ScRu3Fe3P4 (P-6m2)

The starting structure is that of ScRu6P4 (P-6m2), with the Ru on one of its sites replaced by Fe.

VASP relaxed the atoms and the lattice in PBE, with PBE PAW potentials (P, Sc_sv, Fe_pv, Ru_pv), a 520 eV cutoff, Gaussian smearing of 0.1 eV and 5×5×4 k-points along the computed cell's own vectors. The spins are collinear and spin–orbit coupling is left out, so no moment has an orbital part. An atom's moment is the part within a sphere round it, so the atoms' moments needn't add up to the cell's. In a test, such moments on V to Ni lay typically 0.2 to 0.4 μB from measured ordered moments. In a test, a search of spin orders like the one below ended with antiparallel spins for three in four known antiferromagnets, and with parallel ones for seven in eight ferromagnets.

Computing times, on virtual CPUs of a shared server
Method | k-points | Work | Runs | Total CPU time
PBE (VASP) | 5×5×4 | 1 cell of 22 atoms, relaxed | 12 | 12 h
A total includes any relaxation, mostly from another method's geometry, and further runs for band edges, spin states, other properties or references, whose cells and meshes can differ.

A machine-learned potential finds that the relaxed structure, once disturbed, distorts and gains about 7 meV per atom or more. The PBE formation energy is against the pure elements, each relaxed by the same method, and has no fitted corrections. In a test on known compounds, such values lay typically 0.05 eV per atom from measured enthalpies, and over 0.18 in one case of ten. It doesn't show whether the crystal is stable against other compounds.

Property | Method and value
Net spin moment of the 22-atom cell | PBE gives 0.00 μB
Formation energy | PBE gives −0.690 eV/atom
Volume | PBE gives 12.82 Å³ per atom

In PBE the state given has antiparallel spins that cancel, and no gap or one of under 0.1 eV. Its spins started with sizes of 3 μB on Fe. The cell was doubled to hold this order. The crystal was first relaxed from a start with parallel spins, and two other patterns of signs were then tried at that geometry. The lower lay 4 meV per atom of Fe below the first state, so it was relaxed in its turn and is the one given. The first had no atom with a moment of 0.1 μB or more, with a net moment of 0.00 μB for this cell. So small a difference leaves the true order open. The relaxation kept the symmetry of the atoms and their starting spins. Any distortions of under 0.02 Å were then averaged out.

The crystal is hexagonal (P-6m2). Its 22-atom cell in JSON:
{"lattice_angstrom": [[6.8439, 0.0, 0.0], [-3.422, 5.927, 0.0], [0.0, 0.0, 6.9533]], "species": ["P", "P", "P", "P", "P", "P", "P", "P", "Sc", "Sc", "Fe", "Fe", "Fe", "Fe", "Fe", "Fe", "Ru", "Ru", "Ru", "Ru", "Ru", "Ru"], "fractional": [[0.1916, 0.3831, 0.25], [0.6169, 0.8084, 0.25], [0.1916, 0.8084, 0.25], [0.6667, 0.3333, 0.0], [0.1916, 0.3831, 0.75], [0.6169, 0.8084, 0.75], [0.1916, 0.8084, 0.75], [0.6667, 0.3333, 0.5], [0.0, 0.0, 0.0], [0.0, 0.0, 0.5], [0.4568, 0.9136, 0.0], [0.0864, 0.5432, 0.0], [0.4568, 0.5432, 0.0], [0.4568, 0.9136, 0.5], [0.0864, 0.5432, 0.5], [0.4568, 0.5432, 0.5], [0.8022, 0.6043, 0.25], [0.3957, 0.1978, 0.25], [0.8022, 0.1978, 0.25], [0.8022, 0.6043, 0.75], [0.3957, 0.1978, 0.75], [0.8022, 0.1978, 0.75]]}

Spin moments in μB, in the same order of atoms:
PBE: 0.00 0.00 0.00 −0.01 0.00 0.00 0.00 0.01 −0.02 0.02 0.81 0.81 0.81 −0.81 −0.81 −0.81 0.00 0.00 0.00 0.00 0.00 0.00